Hexagonal BaCaV2O6 from first principles

BaCaV2O6 was modelled from BaCaMn2O6 (P-6m2; itself made from BaMnO3 by substitution) by replacing Mn by V.

PBE: plane-wave DFT (VASP), gave the structure
MACE-MPA-0: machine-learned potential, relaxed for itself

Computing times, on virtual CPUs of a shared server
Method | k-points | One run
PBE (VASP) | 7×7×7 | 3 min on 2 CPUs
MACE-MPA-0 | n/a | under 1 s on 1 CPU
One run is the wall time to compute the 10-atom cell from scratch, at fixed geometry with those k-points, plus any analysis of its bands, orbitals and charges, which differs between methods.

A machine-learned potential finds that this structure, once disturbed, distorts and gains at least 90 meV per atom. The density of states is a broadened average over interpolated bands, and can be 20% or more from the value at the Fermi level itself. The orbitals' densities at the program's own Fermi level add up to more than the PBE density of states. Two such values in three are over 10% too low, and some by half. PBE often misses the gap of magnetic compounds like this one. The spins were started parallel, and another order may lie lower.

The crystal is hexagonal (P-6m2). Its primitive cell in POSCAR format:
BaCaV2O6
1.0
5.6749 0 0
-2.8375 4.9146 0
0 0 4.7131
O Ca V Ba
6 1 2 1
Direct
0.8425 0.685 0.5
0.1564 0.8436 0
0.6872 0.8436 0
0.315 0.1575 0.5
0.1564 0.3128 0
0.8425 0.1575 0.5
0.6667 0.3333 0
0 0 0.2506
0 0 0.7494
0.3333 0.6667 0.5

At 0 K, MACE-MPA-0 finds it unstable, with imaginary vibration at the zone centre (down to 172i cm⁻¹).

Property | PBE | MACE-MPA-0
Formation energy (eV/atom) | −2.545 | n/a
Spin moment per atom (μB) | 0.05 | n/a
Volume per atom (Å³) | 13.15 | 13.61
Density of states at E_F (states/eV per atom) | 0.47 | n/a

It has no band gap in PBE, and the states at the Fermi level are mainly V d.